Relaxed structures: NbW3Se6Te2

In NbW3Se6Te2, one W atom in 6 (site 1 of 3) was replaced by Mo or Ta. All runs used one cell of 24 atoms, in which the atoms and the lattice relaxed.

Mo substituting for W (site 1 of 3) in NbW3Se6Te2 (Pm), 1 in 6, relaxed in r2SCAN+rVV10:
24
Lattice="5.8859 -3.404 0.0379 -5.8859 -3.404 -0.0379 -0.0914 3.404 -13.3626" pbc="T T T"
Te 0.998 -1.702 -11.728
Te 0.998 1.702 -11.727
Se -1.985 0 -11.602
Se 3.901 0 -11.564
Nb -1.092 -1.702 -9.888
W -3.85 0 -9.905
W 2.036 0 -9.867
Nb -1.092 1.702 -9.888
Se -4.916 -1.702 -8.339
Se 0.97 -1.702 -8.301
Se -2 -3.404 -8.188
Se -2 0 -8.188
Se 1.889 -3.407 -5.109
Se -1.042 -1.702 -5.079
Se 1.889 0.003 -5.109
Se 4.846 -1.702 -5.036
W 0.942 -5.106 -3.469
W -2.071 -3.396 -3.494
W 3.815 -3.412 -3.457
Mo 0.934 -1.702 -3.465
Se -4.007 -3.4 -1.867
Se 1.879 -3.408 -1.829
Te -1.072 -5.106 -1.63
Te -1.067 -1.702 -1.622

Mo substituting for W (site 1 of 3) in NbW3Se6Te2 (Pm), 1 in 6, relaxed in rVV10:
24
Lattice="5.9725 -3.4558 0.0422 -5.9725 -3.4558 -0.0422 -0.1023 3.4558 -13.4109" pbc="T T T"
Te 1.015 -1.728 -11.803
Te 1.015 1.728 -11.802
Se -2.011 0 -11.673
Se 3.962 0 -11.631
Nb -1.102 -1.728 -9.932
W -3.909 0.001 -9.949
W 2.063 -0.001 -9.907
Nb -1.103 1.728 -9.931
Se -4.99 -1.728 -8.353
Se 0.982 -1.728 -8.31
Se -2.027 -3.456 -8.203
Se -2.027 0 -8.203
Se 1.906 -3.457 -5.145
Se -1.066 -1.728 -5.117
Se 4.908 -1.728 -5.07
Se 1.906 0.002 -5.145
W 0.945 -5.184 -3.474
W 3.861 -3.464 -3.461
W -2.112 -3.447 -3.504
Mo 0.937 -1.728 -3.471
Se -4.078 -3.453 -1.846
Se 1.895 -3.459 -1.804
Te -1.101 -5.184 -1.603
Te -1.095 -1.728 -1.595

Ta substituting for W (site 1 of 3) in NbW3Se6Te2 (Pm), 1 in 6, relaxed in r2SCAN+rVV10:
24
Lattice="5.9216 -3.4231 0.0356 -5.9216 -3.4231 -0.0356 -0.0852 3.4231 -13.3137" pbc="T T T"
Te 1.017 -1.712 -11.691
Te 1.018 1.712 -11.692
Se -1.984 0 -11.567
Se 3.938 0 -11.531
Nb -1.089 -1.712 -9.86
W -3.855 0 -9.877
Nb -1.088 1.712 -9.861
W 2.066 0 -9.841
Se -4.93 -1.712 -8.318
Se 0.992 -1.712 -8.282
Se -1.999 -3.423 -8.162
Se -1.999 0 -8.162
Se 1.903 -3.443 -5.105
Se -1.08 -1.712 -5.058
Se 1.903 0.02 -5.105
Se 4.873 -1.712 -4.998
W -2.099 -3.42 -3.469
Ta 0.941 -1.712 -3.458
W 0.956 -5.135 -3.448
W 3.822 -3.426 -3.433
Se -4.033 -3.407 -1.833
Se 1.889 -3.439 -1.798
Te -1.077 -5.135 -1.623
Te -1.106 -1.712 -1.594

Ta substituting for W (site 1 of 3) in NbW3Se6Te2 (Pm), 1 in 6, relaxed in rVV10:
24
Lattice="6.0077 -3.4741 0.0376 -6.0077 -3.4741 -0.0376 -0.0906 3.4741 -13.367" pbc="T T T"
Te 1.036 -1.737 -11.77
Te 1.037 1.737 -11.771
Se -2.005 -0.001 -11.639
Se 4.003 0.001 -11.602
Nb -1.096 -1.737 -9.905
W -3.912 0 -9.922
W 2.096 0 -9.885
Nb -1.095 1.737 -9.907
Se -4.999 -1.737 -8.332
Se 1.008 -1.737 -8.293
Se -2.022 -3.474 -8.179
Se -2.022 0 -8.179
Se 1.921 -3.494 -5.144
Se -1.102 -1.737 -5.1
Se 1.921 0.02 -5.144
Se 4.936 -1.737 -5.037
W 0.96 -5.211 -3.456
W -2.137 -3.47 -3.479
Ta 0.944 -1.737 -3.466
W 3.87 -3.478 -3.441
Se -4.102 -3.46 -1.812
Se 1.906 -3.489 -1.775
Te -1.104 -5.211 -1.596
Te -1.131 -1.737 -1.568
